Crystal record: Cu3AgAl3 (P1)

This crystal was modelled from Ag4Al3 (R3) by replacing 75% of the Ag by Cu in an ordered pattern.

Method
r2SCAN: meta-GGA DFT, gave the structure
PET-MAD-S 1.6: machine-learned potential, relaxed for itself

Computing times, on virtual CPUs of a shared AMD EPYC server
Method | k-points | One run
r2SCAN | 8×8×8 | 2.8 min on 1 CPU
r2SCAN+SOC | 8×8×8 | 1.9 min on 4 CPUs
PET-MAD-S 1.6 | n/a | under 1 s on 1 CPU
One run is the wall time to compute the 7-atom cell from scratch, at fixed geometry with those k-points, plus any analysis of its bands, orbitals and charges, which differs between methods.

The density of states is a broadened average over interpolated bands, and can be 20% or more from the value at the Fermi level itself.

Structure
data_Cu3AgAl3
_symmetry_space_group_name_H-M 'P1'
_symmetry_Int_Tables_number 1
_cell_length_a 4.626
_cell_length_b 4.659
_cell_length_c 4.688
_cell_angle_alpha 99
_cell_angle_beta 99.59
_cell_angle_gamma 100.84
loop_
_atom_site_label
_atom_site_fract_x
_atom_site_fract_y
_atom_site_fract_z
Al1 0.8835 0.7552 0.4343
Al2 0.7553 0.4463 0.8745
Al3 0.4349 0.8611 0.7455
Cu1 0.0067 0.0068 0.9947
Cu2 0.2908 0.5905 0.1735
Ag1 0.591 0.1724 0.3041
Cu3 0.1801 0.3101 0.6158

Stability
At 0 K, PBEsol in a DFT program finds no imaginary vibration at the zone centre. Its r2SCAN energy of mixing from Ag4Al3 and Cu4Al3 in the R3 structure is +28 meV/atom.

Properties
Property | Method and value
Formation energy (eV/atom) | r2SCAN gives −0.086, PET-MAD-S 1.6 gives −0.075
Volume per atom (Å³) | r2SCAN gives 13.72, PET-MAD-S 1.6 gives 13.82
Bulk modulus (GPa) | r2SCAN gives 124, PET-MAD-S 1.6 gives 107
Density of states within 0.4 eV of E_F (states/eV per atom) | r2SCAN gives 0.26
Shear modulus (GPa) | r2SCAN gives 45, PET-MAD-S 1.6 gives 28
Debye temperature from elasticity (K) | r2SCAN gives 367, PET-MAD-S 1.6 gives 291

It has no band gap in r2SCAN. The force field EAM disagrees on the volume per atom, giving 14.96 Å³.